Orthorhombic PbSiCSn from first principles

PbSiCSn was built from GeSiCSn (Pmn21; itself made from SiC by substitution) by replacing Ge by Pb.

Method
The geometry is from PBEsol (Quantum ESPRESSO, 60 Ry cutoff) under symmetry constraints. Values from the machine-learned potential MACE-MPA-0 follow a separate relaxation.

Computing times, on virtual CPUs of a shared server
Method | k-points | One run
PBEsol (Quantum ESPRESSO) | 12×4×7 | 3.7 min on 8 CPUs
r2SCAN (VASP) | 12×4×7 | not given
MACE-MPA-0 | n/a | under 1 s on 1 CPU
One run is the wall time to compute the 8-atom cell from scratch, at fixed geometry with those k-points, plus any analysis of its bands, orbitals and charges, which differs between methods.

The density of states is a broadened average over interpolated bands, and can be 20% or more from the value at the Fermi level itself. The formation energy's elemental references include diamond-cubic C.

Structure
The crystal is orthorhombic (Pmn21). Its primitive cell in POSCAR format:
PbSiCSn
1.0
3.1773 0 0
0 9.4964 0
0 0 5.2754
C Si Pb Sn
2 2 2 2
Direct
0 0.9611 0.0348
0.5 0.0389 0.5348
0.5 0.9439 0.2248
0 0.0561 0.7248
0 0.3632 0.8693
0.5 0.6368 0.3693
0.5 0.2734 0.3712
0 0.7266 0.8712

Properties
Property | PBEsol | MACE-MPA-0
Formation energy (eV/atom) | 0.238 | 0.200
Volume per atom (Å³) | 19.90 | 21.28
Bulk modulus (GPa) | n/a | 35
Density of states at E_F (states/eV per atom) | 0.37 | n/a

It has no band gap in PBEsol.

Stability
At 0 K, MACE-MPA-0 finds a vibration that is very soft or unstable. In PBEsol it is unstable against its elements.